Relaxed structures: Pd5Se

In Pd5Se, a fraction x of the Se atoms was replaced by S. Every composition used one cell of 12 atoms with 2 of these sites, and the atoms and the lattice relaxed.

Pd5Se (P-1), relaxed in r2SCAN (our DFT code):
{"group": "P-1", "cell": {"a": 4.381, "b": 5.098, "c": 5.335, "alpha": 96.11, "beta": 114.23, "gamma": 115.34}, "sites": [["Pd", "1a", 0, 0, 0], ["Pd", "2i", 0.1515, 0.5105, 0.7936], ["Pd", "2i", 0.3661, 0.0586, 0.6739], ["Se", "1h", 0.5, 0.5, 0.5]]}

Pd5Se (P-1), relaxed in PBEsol (our DFT code):
{"group": "P-1", "cell": {"a": 4.334, "b": 5.056, "c": 5.28, "alpha": 62.73, "beta": 65.77, "gamma": 64.68}, "sites": [["Pd", "1a", 0, 0, 0], ["Pd", "2i", 0.3095, 0.056, 0.3251], ["Pd", "2i", 0.3566, 0.4923, 0.7941], ["Se", "1g", 0, 0.5, 0.5]]}

Pd5Se (P-1), relaxed in MS-B86bl (VASP):
{"group": "P-1", "cell": {"a": 4.354, "b": 5.079, "c": 5.298, "alpha": 96.05, "beta": 114.26, "gamma": 115.32}, "sites": [["Pd", "1a", 0, 0, 0], ["Pd", "2i", 0.1516, 0.5096, 0.794], ["Pd", "2i", 0.3651, 0.0568, 0.6736], ["Se", "1h", 0.5, 0.5, 0.5]]}

Pd5Se (P-1), relaxed in HSE06 (our DFT code):
{"group": "P-1", "cell": {"a": 4.382, "b": 5.052, "c": 5.37, "alpha": 96.41, "beta": 113.99, "gamma": 115.63}, "sites": [["Pd", "1a", 0, 0, 0], ["Pd", "2i", 0.1529, 0.5171, 0.7903], ["Pd", "2i", 0.3682, 0.0667, 0.6702], ["Se", "1h", 0.5, 0.5, 0.5]]}

Pd5Se (P-1), relaxed in LDA (SIESTA):
{"group": "P-1", "cell": {"a": 4.339, "b": 5.06, "c": 5.185, "alpha": 95.58, "beta": 114.73, "gamma": 115.35}, "sites": [["Pd", "1a", 0, 0, 0], ["Pd", "2i", 0.1511, 0.5028, 0.7998], ["Pd", "2i", 0.3608, 0.0455, 0.6763], ["Se", "1h", 0.5, 0.5, 0.5]]}

Pd10SeS (P-1), unstable to distortion according to a learned potential, relaxed in PBEsol (our DFT code):
{"group": "P-1", "cell": {"a": 4.989, "b": 5.279, "c": 6.905, "alpha": 100.44, "beta": 96.39, "gamma": 96.39}, "sites": [["Pd", "2i", 0.1433, 0.7324, 0.0697], ["Pd", "2i", 0.1892, 0.472, 0.6822], ["Pd", "2i", 0.25, 0.2507, 0.2416], ["Pd", "2i", 0.3091, 0.0423, 0.8314], ["Pd", "2i", 0.3781, 0.7563, 0.4388], ["S", "1e", 0.5, 0.5, 0], ["Se", "1b", 0, 0, 0.5]]}

Pd10SeS (P-1), unstable to distortion according to a learned potential, relaxed in MS-B86bl (VASP):
{"group": "P-1", "cell": {"a": 5.024, "b": 5.296, "c": 6.943, "alpha": 100.64, "beta": 96.69, "gamma": 96.05}, "sites": [["Pd", "2i", 0.1418, 0.7312, 0.0693], ["Pd", "2i", 0.1938, 0.4724, 0.6817], ["Pd", "2i", 0.2443, 0.2464, 0.2479], ["Pd", "2i", 0.3093, 0.0445, 0.834], ["Pd", "2i", 0.3754, 0.7578, 0.4378], ["S", "1e", 0.5, 0.5, 0], ["Se", "1b", 0, 0, 0.5]]}

Pd10SeS (P-1), unstable to distortion according to a learned potential, relaxed in HSE06 (our DFT code):
{"group": "P-1", "cell": {"a": 4.985, "b": 5.393, "c": 6.937, "alpha": 100.84, "beta": 94.61, "gamma": 96.98}, "sites": [["Pd", "2i", 0.1566, 0.7261, 0.065], ["Pd", "2i", 0.1906, 0.463, 0.6749], ["Pd", "2i", 0.2586, 0.2543, 0.2387], ["Pd", "2i", 0.2932, 0.0454, 0.8284], ["Pd", "2i", 0.3686, 0.7639, 0.4385], ["S", "1e", 0.5, 0.5, 0], ["Se", "1b", 0, 0, 0.5]]}

Pd10SeS (P-1), unstable to distortion according to a learned potential, relaxed in LDA (SIESTA):
{"group": "P-1", "cell": {"a": 4.972, "b": 5.19, "c": 6.879, "alpha": 99.57, "beta": 96.83, "gamma": 96.08}, "sites": [["Pd", "2i", 0.1378, 0.735, 0.0717], ["Pd", "2i", 0.1858, 0.48, 0.6849], ["Pd", "2i", 0.2535, 0.2521, 0.2385], ["Pd", "2i", 0.3146, 0.0416, 0.833], ["Pd", "2i", 0.3866, 0.7521, 0.4366], ["S", "1e", 0.5, 0.5, 0], ["Se", "1b", 0, 0, 0.5]]}

Pd5S (P-1), relaxed in r2SCAN (our DFT code):
{"group": "P-1", "cell": {"a": 4.295, "b": 4.988, "c": 5.357, "alpha": 96.26, "beta": 113.62, "gamma": 115.45}, "sites": [["Pd", "1a", 0, 0, 0], ["Pd", "2i", 0.1559, 0.5278, 0.7855], ["Pd", "2i", 0.3757, 0.0831, 0.6689], ["S", "1h", 0.5, 0.5, 0.5]]}

Pd5S (P-1), relaxed in PBEsol (our DFT code):
{"group": "P-1", "cell": {"a": 4.238, "b": 4.944, "c": 5.299, "alpha": 96.29, "beta": 113.57, "gamma": 115.34}, "sites": [["Pd", "1a", 0, 0, 0], ["Pd", "2i", 0.1542, 0.5238, 0.7855], ["Pd", "2i", 0.375, 0.0801, 0.6702], ["S", "1h", 0.5, 0.5, 0.5]]}

Pd5S (P-1), relaxed in HSE06 (our DFT code):
{"group": "P-1", "cell": {"a": 4.316, "b": 4.943, "c": 5.339, "alpha": 63.42, "beta": 89.99, "gamma": 64.12}, "sites": [["Pd", "1a", 0, 0, 0], ["Pd", "2i", 0.2853, 0.429, 0.6651], ["Pd", "2i", 0.3772, 0.2466, 0.2184], ["S", "1b", 0, 0, 0.5]]}

Pd5S (P-1), relaxed in LDA (SIESTA):
{"group": "P-1", "cell": {"a": 4.218, "b": 4.918, "c": 5.224, "alpha": 96.06, "beta": 113.81, "gamma": 115.33}, "sites": [["Pd", "1a", 0, 0, 0], ["Pd", "2i", 0.153, 0.5191, 0.7877], ["Pd", "2i", 0.3721, 0.0732, 0.6713], ["S", "1h", 0.5, 0.5, 0.5]]}
